Rb3KCdP2 (R3m)

Rb3KCdP2 was derived from K4ZnP2 (R-3m) by replacing 75% of the K by Rb in an ordered pattern, then replacing Zn by Cd.

Method
We optimised the atoms and lattice with plane-wave r2SCAN in VASP, keeping the symmetry. We then ran the hybrid HSE06@PBE (GPAW) on the result. For comparison we relaxed it with PBEsol (GPAW) and the machine-learned potential PET-OMAD-S.

Computing times, on virtual CPUs of a shared Intel Xeon server
Method | k-points | One run
r2SCAN (VASP) | 5×5×5 | not given
PBEsol (GPAW) | 5×5×5 | 5.2 min on 2 CPUs
revTPSS (VASP) | 5×5×5 | not given
HSE06@PBE (GPAW) | 3×3×3 | 3.7 min on 2 CPUs
PET-OMAD-S | n/a | under 1 s on 1 CPU
One run is the wall time to compute the 7-atom cell from scratch, at fixed geometry with those k-points, plus any analysis of its bands, orbitals and charges, which differs between methods.

The formation energy's elemental references include orthorhombic P.

Structure
The crystal is trigonal (R3m). Its primitive cell in POSCAR format:
Rb3KCdP2
1.0
2.9613 5.1292 0
-2.9613 5.1292 0
0 -3.4195 9.108
P Rb K Cd
2 3 1 1
Direct
0.0874 0.0874 0.2622
0.9117 0.9117 0.735
0.2086 0.2086 0.6259
0.391 0.391 0.1729
0.6096 0.6096 0.8289
0.7922 0.7922 0.3767
0.9995 0.9995 0.9984

Properties
Band gap (eV): r2SCAN gives 1.02, HSE06@PBE gives 1.31, PBEsol gives 0.73
Formation energy (eV/atom): r2SCAN gives −0.441, PBEsol gives −0.317, PET-OMAD-S gives −0.311
Volume per atom (Å³): r2SCAN gives 39.53, PBEsol gives 38.13, PET-OMAD-S gives 38.17
Bulk modulus (GPa): PET-OMAD-S gives 15
Harmonic-mean electron mass (m_e): r2SCAN gives 0.282, PBEsol gives 0.259
Harmonic-mean hole mass (m_e): r2SCAN gives 2.70, PBEsol gives 2.46

In r2SCAN the gap is indirect; the valence edge is mainly P p; the conduction edge is mainly P s and Rb s.

Stability
At 0 K, PET-OMAD-S finds no imaginary vibration in a supercell of 28 atoms.